Relaxed structures: K3YV2O8

The amount of Cl in K3YV2O8 was varied, by putting it in place of one O atom (2-fold site) in cells of 42 and 14 atoms. In each cell the atoms and the lattice relaxed.

K3YV2O8 (P-3m1), relaxed in r2SCAN (VASP):
{"group": "P-3m1", "cell": {"a": 5.922, "c": 7.526}, "sites": [["K", "1a", 0, 0, 0], ["K", "2d", "1/3", "2/3", 0.319], ["O", "2d", "1/3", "2/3", 0.9808], ["O", "6i", 0.1749, 0.3498, 0.6789], ["V", "2d", "1/3", "2/3", 0.7612], ["Y", "1b", 0, 0, 0.5]]}

K3YV2O8 (P-3m1), relaxed in mBEEF (VASP):
{"group": "P-3m1", "cell": {"a": 5.948, "c": 7.663}, "sites": [["K", "1a", 0, 0, 0], ["K", "2d", "1/3", "2/3", 0.3065], ["O", "2d", "1/3", "2/3", 0.9686], ["O", "6i", 0.1754, 0.3509, 0.6753], ["V", "2d", "1/3", "2/3", 0.7536], ["Y", "1b", 0, 0, 0.5]]}

Cl substituting for O (2-fold site) in K3YV2O8 (P-3m1), 4.17% Cl, spin-polarized, relaxed in r2SCAN (VASP):
42
Lattice="6.0397 0.0459 7.8531 -2.8356 5.1925 7.7425 -2.8178 -5.0699 7.6681" pbc="T T T"
Y 0.1 -0.01 3.896
O -1.637 -1.026 4.893
O 1.44 -0.996 5.447
O -0.12 1.643 5.422
K -0.166 -0.267 7.676
K 5.642 -0.022 7.749
O -2.882 1.773 7.966
O -0.13 -3.302 8.08
O 3.246 1.541 8.156
V -2.667 1.873 9.614
V 0.276 -3.287 9.688
V 3.263 1.828 9.789
K -2.673 -1.628 9.915
O 0.408 -1.621 10.146
K 3.19 -1.547 10.12
O -1.187 1.091 10.055
O -2.591 3.538 10.111
O 4.712 1.086 10.408
K 0.238 3.491 10.385
O -0.967 -4.049 10.639
O 1.901 1.104 10.576
Y 0.139 0.06 11.59
O -1.643 -0.941 12.33
O 1.402 4.258 12.784
O -4.407 -0.865 12.997
O 2.946 -3.359 13.113
O 1.592 -0.873 13.051
O 0.054 1.799 13.05
K -2.845 1.658 13.222
K 3.044 1.711 13.174
K 0.046 -3.313 13.261
V -2.932 -1.717 13.296
V 3.042 -1.68 13.559
V 0.111 3.438 13.616
O 3.234 -1.464 15.196
Cl -1.939 -1.211 15.259
O 0.395 3.458 15.253
K 0.732 0.376 15.616
O -1.042 1.126 17.788
O 0.489 -1.548 17.872
O 2.038 1.148 18.276
Y 0.292 0.171 19.326

Cl substituting for O (2-fold site) in K3YV2O8 (P-3m1), 4.17% Cl, spin-polarized, relaxed in PBEsol (VASP):
42
Lattice="6.0088 0.0389 7.8103 -2.8397 5.1687 7.7101 -2.8236 -5.063 7.6463" pbc="T T T"
Y 0.096 -0.018 3.88
O -1.631 -1.031 4.873
O 1.418 -0.994 5.432
O -0.134 1.638 5.394
K -0.206 -0.29 7.643
K 5.589 -0.02 7.71
O -2.902 1.742 7.941
O -0.156 -3.323 8.053
O 3.212 1.53 8.116
V -2.68 1.854 9.586
V 0.254 -3.291 9.658
V 3.235 1.812 9.749
K -2.694 -1.639 9.889
O -1.199 1.072 10.021
O 0.38 -1.62 10.1
K 3.149 -1.555 10.067
O -2.595 3.523 10.067
K 0.219 3.463 10.306
O 4.686 1.069 10.357
O 1.873 1.089 10.536
O -0.983 -4.052 10.616
Y 0.121 0.049 11.541
O -1.653 -0.952 12.291
O 1.374 4.236 12.7
O -4.416 -0.884 12.95
O 1.567 -0.882 12.99
O 0.03 1.777 12.99
O 2.917 -3.371 13.063
K 3.019 1.698 13.116
K 0.028 -3.309 13.214
V -2.939 -1.721 13.246
K -2.849 1.641 13.179
V 3.017 -1.689 13.496
V 0.092 3.419 13.545
O 3.212 -1.468 15.132
Cl -1.928 -1.2 15.176
O 0.398 3.445 15.177
K 0.711 0.368 15.549
O -1.061 1.109 17.715
O 0.461 -1.556 17.804
O 1.995 1.13 18.214
Y 0.256 0.152 19.244

Cl substituting for O (2-fold site) in K3YV2O8 (P-3m1), 12.5% Cl, spin-polarized, relaxed in r2SCAN (VASP):
14
Lattice="5.9366 0 0 -2.9683 5.1412 0 0 0 8.1792" pbc="T T T"
K 0 0 0.273
O 2.968 1.714 0.338
V 2.968 1.714 2.004
O 1.555 0.898 2.612
O 4.382 0.898 2.612
O 2.968 3.346 2.612
K 0 3.427 2.832
Y 0 0 4.006
O 0 1.784 5.338
O -1.424 4.249 5.338
O 1.424 4.249 5.338
K 2.968 1.714 5.796
V 0 3.427 5.911
Cl 0 3.427 8.156

Cl substituting for O (2-fold site) in K3YV2O8 (P-3m1), 12.5% Cl, spin-polarized, relaxed in PBEsol (VASP):
14
Lattice="5.913 0 0 -2.9565 5.1208 0 0 0 8.1832" pbc="T T T"
K 0 0 0.335
O 2.957 1.707 0.346
V 2.957 1.707 2.012
O 1.542 0.89 2.615
O 4.372 0.89 2.615
O 2.957 3.341 2.615
K 0 3.414 2.809
Y 0 0 4.004
O 0 1.778 5.325
O -1.416 4.232 5.325
O 1.416 4.232 5.325
K 2.957 1.707 5.831
V 0 3.414 5.899
Cl 0 3.414 8.133

Cl substituting for O (2-fold site) in K3YV2O8 (P-3m1), 12.5% Cl, spin-polarized, relaxed in mBEEF (VASP):
14
Lattice="5.9648 0 0 -2.9824 5.1657 0 0 0 8.3373" pbc="T T T"
K 0 0 0.34
O 2.982 1.722 0.433
V 2.982 1.722 2.094
O 1.567 0.905 2.682
O 4.398 0.905 2.682
O 2.982 3.356 2.682
K 0 3.444 2.798
Y 0 0 4.086
O 0 1.794 5.403
O -1.429 4.269 5.403
O 1.429 4.269 5.403
K 2.982 1.722 6.024
V 0 3.444 5.951
Cl 0 3.444 8.211
